Relaxed structures: NiSi

Films of NiSi with (100) faces were cut to different thicknesses. Each has the bulk's composition, and bare surfaces. The in-plane lattice was held at the bulk's, and all atoms relaxed.

The (100) surface of NiSi (Pnma), 5.2 Å film, relaxed in PBE (VASP):
8
Lattice="3.3505 0 0 0 5.6227 0 0 0 17.4567" pbc="T T F"
Si 2.513 5.169 6.603
Ni 2.513 1.734 7.419
Ni 0.838 3.847 7.464
Si 0.838 0.495 8.319
Si 2.513 3.307 9.138
Ni 2.513 1.036 9.992
Ni 0.838 4.545 10.038
Si 0.838 2.357 10.853

The (100) surface of NiSi (Pnma), 7.8 Å film, relaxed in PBE (VASP):
12
Lattice="3.3505 0 0 0 5.6227 0 0 0 20.0515" pbc="T T F"
Si 2.513 5.121 6.609
Ni 2.513 1.708 7.384
Ni 0.838 3.828 7.5
Si 0.838 0.509 8.285
Si 2.513 3.237 9.092
Ni 2.513 1.026 10.017
Ni 0.838 4.596 10.034
Si 0.838 2.386 10.96
Si 2.513 5.114 11.767
Ni 2.513 1.794 12.552
Ni 0.838 3.914 12.667
Si 0.838 0.502 13.442

The (100) surface of NiSi (Pnma), 10.4 Å film, relaxed in PBE (VASP):
16
Lattice="3.3505 0 0 0 5.6227 0 0 0 22.6463" pbc="T T F"
Si 2.513 5.148 6.606
Ni 2.513 1.714 7.414
Ni 0.838 3.849 7.506
Si 0.838 0.506 8.292
Si 2.513 3.261 9.093
Ni 2.513 1.051 9.992
Ni 0.838 4.597 10.06
Si 0.838 2.363 10.934
Si 2.513 5.175 11.712
Ni 2.513 1.786 12.586
Ni 0.838 3.863 12.655
Si 0.838 0.45 13.553
Si 2.513 3.318 14.355
Ni 2.513 1.038 15.141
Ni 0.838 4.526 15.232
Si 0.838 2.337 16.04
